Relaxed structures: LiAgF2

In LiAgF2, every F atom was replaced by H or Cl. Each began in the structure of LiAgF2, and the atoms and the lattice relaxed within its symmetry.

LiAgF2 (R-3m), unstable to distortion according to a learned potential, relaxed in PBEsol (Quantum ESPRESSO):
{"group": "R-3m", "cell": {"a": 2.931, "c": 17.337}, "sites": [["Ag", "3a", 0, 0, 0], ["F", "6c", 0, 0, 0.2299], ["Li", "3b", 0, 0, 0.5]]}
